Relaxed structures: Bi2O3

Biaxial strain was applied to Bi2O3 in the (0001) plane. Positive strain is tensile. The atoms and the rest of the lattice relaxed, so that the only stress is the imposed one.

Bi2O3 (P31c), relaxed in r2SCAN:
{"group": "P31c", "cell": {"a": 7.803, "c": 6.086}, "sites": [["Bi", "2b", "1/3", "2/3", 0.004], ["Bi", "6c", 0.1435, 0.8022, 0.5063], ["O", "6c", 0.0806, 0.5885, 0.2034], ["O", "6c", 0.116, 0.2489, 0.8866]]}

Bi2O3 (P31c), relaxed in r2SCAN0+SOC:
{"group": "P31c", "cell": {"a": 7.8, "c": 6.08}, "sites": [["Bi", "2b", "1/3", "2/3", 0.0075], ["Bi", "6c", 0.1387, 0.8009, 0.5075], ["O", "6c", 0.0848, 0.5987, 0.2004], ["O", "6c", 0.1151, 0.244, 0.8872]]}

Bi2O3 (P31c), -1.6% biaxial strain in the (0001) plane, relaxed in r2SCAN:
{"group": "P31c", "cell": {"a": 7.678, "c": 6.106}, "sites": [["Bi", "2b", "1/3", "2/3", 0.0006], ["Bi", "6c", 0.1482, 0.8025, 0.5051], ["O", "6c", 0.0783, 0.5818, 0.2051], ["O", "6c", 0.1177, 0.2517, 0.8873]]}

Bi2O3 (P31c), -1.6% biaxial strain in the (0001) plane, relaxed in PBEsol:
{"group": "P31c", "cell": {"a": 7.57, "c": 6.031}, "sites": [["Bi", "2b", "1/3", "2/3", 0.9936], ["Bi", "6c", 0.1577, 0.805, 0.5046], ["O", "6c", 0.0731, 0.566, 0.2078], ["O", "6c", 0.1215, 0.2566, 0.8874]]}

Bi2O3 (P31c), -1.6% biaxial strain in the (0001) plane, relaxed in HSE06:
{"group": "P31c", "cell": {"a": 7.722, "c": 6.122}, "sites": [["Bi", "2b", "1/3", "2/3", 0.0047], ["Bi", "6c", 0.1425, 0.8009, 0.506], ["O", "6c", 0.0817, 0.5914, 0.2034], ["O", "6c", 0.1155, 0.2491, 0.8867]]}

Bi2O3 (P31c), -1.6% biaxial strain in the (0001) plane, relaxed in r2SCAN0+SOC:
{"group": "P31c", "cell": {"a": 7.675, "c": 6.104}, "sites": [["Bi", "2b", "1/3", "2/3", 0.0041], ["Bi", "6c", 0.143, 0.8007, 0.5062], ["O", "6c", 0.0825, 0.5931, 0.202], ["O", "6c", 0.1163, 0.2471, 0.8882]]}

Bi2O3 (P31c), -0.8% biaxial strain in the (0001) plane, relaxed in r2SCAN:
{"group": "P31c", "cell": {"a": 7.741, "c": 6.095}, "sites": [["Bi", "2b", "1/3", "2/3", 0.0022], ["Bi", "6c", 0.1459, 0.8023, 0.5057], ["O", "6c", 0.0794, 0.5851, 0.2042], ["O", "6c", 0.1168, 0.2504, 0.887]]}

Bi2O3 (P31c), -0.8% biaxial strain in the (0001) plane, relaxed in PBEsol:
{"group": "P31c", "cell": {"a": 7.631, "c": 6.019}, "sites": [["Bi", "2b", "1/3", "2/3", 0.9951], ["Bi", "6c", 0.1548, 0.8042, 0.5052], ["O", "6c", 0.074, 0.5698, 0.2067], ["O", "6c", 0.1205, 0.2555, 0.8874]]}

Bi2O3 (P31c), -0.8% biaxial strain in the (0001) plane, relaxed in HSE06:
{"group": "P31c", "cell": {"a": 7.785, "c": 6.117}, "sites": [["Bi", "2b", "1/3", "2/3", 0.0067], ["Bi", "6c", 0.1401, 0.8009, 0.5065], ["O", "6c", 0.0831, 0.595, 0.2027], ["O", "6c", 0.1146, 0.2476, 0.8862]]}

Bi2O3 (P31c), -0.8% biaxial strain in the (0001) plane, relaxed in r2SCAN0+SOC:
{"group": "P31c", "cell": {"a": 7.737, "c": 6.091}, "sites": [["Bi", "2b", "1/3", "2/3", 0.0058], ["Bi", "6c", 0.1408, 0.8007, 0.507], ["O", "6c", 0.0836, 0.5959, 0.2011], ["O", "6c", 0.1157, 0.2456, 0.8877]]}

Bi2O3 (P31c), +0.8% biaxial strain in the (0001) plane, relaxed in r2SCAN:
{"group": "P31c", "cell": {"a": 7.866, "c": 6.079}, "sites": [["Bi", "2b", "1/3", "2/3", 0.0058], ["Bi", "6c", 0.1411, 0.8022, 0.5068], ["O", "6c", 0.0819, 0.5919, 0.2027], ["O", "6c", 0.1151, 0.2474, 0.8862]]}

Bi2O3 (P31c), +0.8% biaxial strain in the (0001) plane, relaxed in PBEsol:
{"group": "P31c", "cell": {"a": 7.754, "c": 5.999}, "sites": [["Bi", "2b", "1/3", "2/3", 0.9984], ["Bi", "6c", 0.1493, 0.8031, 0.5062], ["O", "6c", 0.0762, 0.577, 0.2048], ["O", "6c", 0.1187, 0.253, 0.8872]]}

Bi2O3 (P31c), +0.8% biaxial strain in the (0001) plane, relaxed in HSE06:
{"group": "P31c", "cell": {"a": 7.91, "c": 6.115}, "sites": [["Bi", "2b", "1/3", "2/3", 0.0109], ["Bi", "6c", 0.1353, 0.8012, 0.5073], ["O", "6c", 0.0862, 0.6024, 0.2017], ["O", "6c", 0.1127, 0.2443, 0.8851]]}

Bi2O3 (P31c), +0.8% biaxial strain in the (0001) plane, relaxed in r2SCAN0+SOC:
{"group": "P31c", "cell": {"a": 7.862, "c": 6.072}, "sites": [["Bi", "2b", "1/3", "2/3", 0.0092], ["Bi", "6c", 0.1366, 0.8009, 0.5083], ["O", "6c", 0.086, 0.6017, 0.1997], ["O", "6c", 0.1145, 0.2424, 0.8867]]}

Bi2O3 (P31c), +1.6% biaxial strain in the (0001) plane, relaxed in r2SCAN:
{"group": "P31c", "cell": {"a": 7.928, "c": 6.075}, "sites": [["Bi", "2b", "1/3", "2/3", 0.0078], ["Bi", "6c", 0.1388, 0.8023, 0.5072], ["O", "6c", 0.0833, 0.5954, 0.2021], ["O", "6c", 0.1142, 0.2458, 0.8858]]}

Bi2O3 (P31c), +1.6% biaxial strain in the (0001) plane, relaxed in PBEsol:
{"group": "P31c", "cell": {"a": 7.816, "c": 5.995}, "sites": [["Bi", "2b", "1/3", "2/3", 0.0003], ["Bi", "6c", 0.1465, 0.8027, 0.5067], ["O", "6c", 0.0775, 0.5808, 0.2039], ["O", "6c", 0.1177, 0.2517, 0.887]]}

Bi2O3 (P31c), +1.6% biaxial strain in the (0001) plane, relaxed in HSE06:
{"group": "P31c", "cell": {"a": 7.973, "c": 6.118}, "sites": [["Bi", "2b", "1/3", "2/3", 0.0133], ["Bi", "6c", 0.1329, 0.8016, 0.5074], ["O", "6c", 0.0879, 0.6064, 0.2013], ["O", "6c", 0.1115, 0.2427, 0.8845]]}

Bi2O3 (P31c), +1.6% biaxial strain in the (0001) plane, relaxed in r2SCAN0+SOC:
{"group": "P31c", "cell": {"a": 7.924, "c": 6.068}, "sites": [["Bi", "2b", "1/3", "2/3", 0.0111], ["Bi", "6c", 0.1345, 0.8012, 0.5086], ["O", "6c", 0.0875, 0.605, 0.1992], ["O", "6c", 0.1137, 0.2408, 0.8862]]}

Bi2O3 (P31c), +1.6% biaxial strain in the (0001) plane, other dimensions held, relaxed in r2SCAN:
{"group": "P31c", "cell": {"a": 7.928, "c": 6.086}, "sites": [["Bi", "2b", "1/3", "2/3", 0.0081], ["Bi", "6c", 0.1386, 0.8022, 0.507], ["O", "6c", 0.0835, 0.596, 0.2023], ["O", "6c", 0.1141, 0.2459, 0.8857]]}

Bi2O3 (P31c), +1.6% biaxial strain in the (0001) plane, other dimensions held, relaxed in PBEsol:
{"group": "P31c", "cell": {"a": 7.816, "c": 6.008}, "sites": [["Bi", "2b", "1/3", "2/3", 0.0007], ["Bi", "6c", 0.1461, 0.8025, 0.5067], ["O", "6c", 0.0777, 0.5816, 0.204], ["O", "6c", 0.1175, 0.2517, 0.8868]]}

Bi2O3 (P31c), +1.6% biaxial strain in the (0001) plane, other dimensions held, relaxed in HSE06:
{"group": "P31c", "cell": {"a": 7.973, "c": 6.111}, "sites": [["Bi", "2b", "1/3", "2/3", 0.0131], ["Bi", "6c", 0.1331, 0.8016, 0.5074], ["O", "6c", 0.0878, 0.6061, 0.2013], ["O", "6c", 0.1116, 0.2426, 0.8846]]}

Bi2O3 (P31c), +1.6% biaxial strain in the (0001) plane, other dimensions held, relaxed in r2SCAN0+SOC:
{"group": "P31c", "cell": {"a": 7.924, "c": 6.079}, "sites": [["Bi", "2b", "1/3", "2/3", 0.0115], ["Bi", "6c", 0.1342, 0.8012, 0.5084], ["O", "6c", 0.0877, 0.6055, 0.1994], ["O", "6c", 0.1136, 0.2408, 0.8861]]}
